Relaxed structures: Cd3Zn3SeTe5

Hydrostatic pressure was applied to Cd3Zn3SeTe5. The atoms and the lattice relaxed at each pressure.

Cd3Zn3SeTe5 (P2/m), unstable to distortion according to a learned potential, relaxed in PBEsol (GPAW):
{"group": "P2/m", "cell": {"a": 7.06, "b": 4.062, "c": 10.059, "beta": 90.86}, "sites": [["Cd", "1h", 0.5, 0.5, 0.5], ["Cd", "2m", 0.3228, 0, 0.1697], ["Se", "1a", 0, 0, 0], ["Te", "1e", 0.5, 0.5, 0], ["Te", "2m", 0.3205, 0, 0.6669], ["Te", "2n", 0.1345, 0.5, 0.3299], ["Zn", "1c", 0, 0, 0.5], ["Zn", "2n", 0.1513, 0.5, 0.855]]}

Cd3Zn3SeTe5 (P2/m), at 1.5 GPa, relaxed in r2SCAN (VASP):
{"group": "P2/m", "cell": {"a": 7.123, "b": 4.102, "c": 10.106, "beta": 91.29}, "sites": [["Cd", "1h", 0.5, 0.5, 0.5], ["Cd", "2m", 0.3229, 0, 0.1709], ["Se", "1a", 0, 0, 0], ["Te", "1e", 0.5, 0.5, 0], ["Te", "2m", 0.3238, 0, 0.6642], ["Te", "2n", 0.13, 0.5, 0.3277], ["Zn", "1c", 0, 0, 0.5], ["Zn", "2n", 0.1503, 0.5, 0.8565]]}

Cd3Zn3SeTe5 (P2/m), at 1.5 GPa, relaxed in PBEsol (GPAW):
{"group": "P2/m", "cell": {"a": 7.01, "b": 4.025, "c": 9.976, "beta": 90.78}, "sites": [["Cd", "1h", 0.5, 0.5, 0.5], ["Cd", "2m", 0.3231, 0, 0.1694], ["Se", "1a", 0, 0, 0], ["Te", "1e", 0.5, 0.5, 0], ["Te", "2m", 0.318, 0, 0.669], ["Te", "2n", 0.1378, 0.5, 0.3312], ["Zn", "1c", 0, 0, 0.5], ["Zn", "2n", 0.1524, 0.5, 0.8536]]}

Cd3Zn3SeTe5 (P2/m), at 3 GPa, relaxed in r2SCAN (VASP):
{"group": "P2/m", "cell": {"a": 7.076, "b": 4.065, "c": 10.017, "beta": 91.04}, "sites": [["Cd", "1h", 0.5, 0.5, 0.5], ["Cd", "2m", 0.3233, 0, 0.17], ["Se", "1a", 0, 0, 0], ["Te", "1e", 0.5, 0.5, 0], ["Te", "2m", 0.3198, 0, 0.6672], ["Te", "2n", 0.1353, 0.5, 0.3296], ["Zn", "1c", 0, 0, 0.5], ["Zn", "2n", 0.151, 0.5, 0.8543]]}

Cd3Zn3SeTe5 (P2/m), at 3 GPa, relaxed in PBEsol (GPAW):
{"group": "P2/m", "cell": {"a": 6.967, "b": 3.993, "c": 9.904, "beta": 90.76}, "sites": [["Cd", "1h", 0.5, 0.5, 0.5], ["Cd", "2m", 0.3234, 0, 0.1694], ["Se", "1a", 0, 0, 0], ["Te", "1e", 0.5, 0.5, 0], ["Te", "2m", 0.3163, 0, 0.6705], ["Te", "2n", 0.1398, 0.5, 0.3322], ["Zn", "1c", 0, 0, 0.5], ["Zn", "2n", 0.1531, 0.5, 0.853]]}

Cd3Zn3SeTe5 (P2/m), at 4.5 GPa, relaxed in r2SCAN (VASP):
{"group": "P2/m", "cell": {"a": 7.034, "b": 4.033, "c": 9.945, "beta": 90.93}, "sites": [["Cd", "1h", 0.5, 0.5, 0.5], ["Cd", "2m", 0.3234, 0, 0.1697], ["Se", "1a", 0, 0, 0], ["Te", "1e", 0.5, 0.5, 0], ["Te", "2m", 0.3176, 0, 0.6691], ["Te", "2n", 0.1382, 0.5, 0.3309], ["Zn", "1c", 0, 0, 0.5], ["Zn", "2n", 0.1521, 0.5, 0.8529]]}

Cd3Zn3SeTe5 (P2/m), at 4.5 GPa, relaxed in PBEsol (GPAW):
{"group": "P2/m", "cell": {"a": 6.928, "b": 3.965, "c": 9.841, "beta": 90.76}, "sites": [["Cd", "1h", 0.5, 0.5, 0.5], ["Cd", "2m", 0.3237, 0, 0.1694], ["Se", "1a", 0, 0, 0], ["Te", "1e", 0.5, 0.5, 0], ["Te", "2m", 0.3152, 0, 0.6716], ["Te", "2n", 0.1411, 0.5, 0.333], ["Zn", "1c", 0, 0, 0.5], ["Zn", "2n", 0.1536, 0.5, 0.8527]]}

Cd3Zn3SeTe5 (P2/m), at 6 GPa, relaxed in r2SCAN (VASP):
{"group": "P2/m", "cell": {"a": 6.993, "b": 4.006, "c": 9.883, "beta": 90.9}, "sites": [["Cd", "1h", 0.5, 0.5, 0.5], ["Cd", "2m", 0.3238, 0, 0.1697], ["Se", "1a", 0, 0, 0], ["Te", "1e", 0.5, 0.5, 0], ["Te", "2m", 0.3162, 0, 0.6703], ["Te", "2n", 0.1399, 0.5, 0.3318], ["Zn", "1c", 0, 0, 0.5], ["Zn", "2n", 0.1523, 0.5, 0.8526]]}

Cd3Zn3SeTe5 (P2/m), at 6 GPa, relaxed in PBEsol (GPAW):
{"group": "P2/m", "cell": {"a": 6.894, "b": 3.94, "c": 9.78, "beta": 90.78}, "sites": [["Cd", "1h", 0.5, 0.5, 0.5], ["Cd", "2m", 0.3239, 0, 0.1696], ["Se", "1a", 0, 0, 0], ["Te", "1e", 0.5, 0.5, 0], ["Te", "2m", 0.3143, 0, 0.6724], ["Te", "2n", 0.142, 0.5, 0.3336], ["Zn", "1c", 0, 0, 0.5], ["Zn", "2n", 0.1539, 0.5, 0.8525]]}
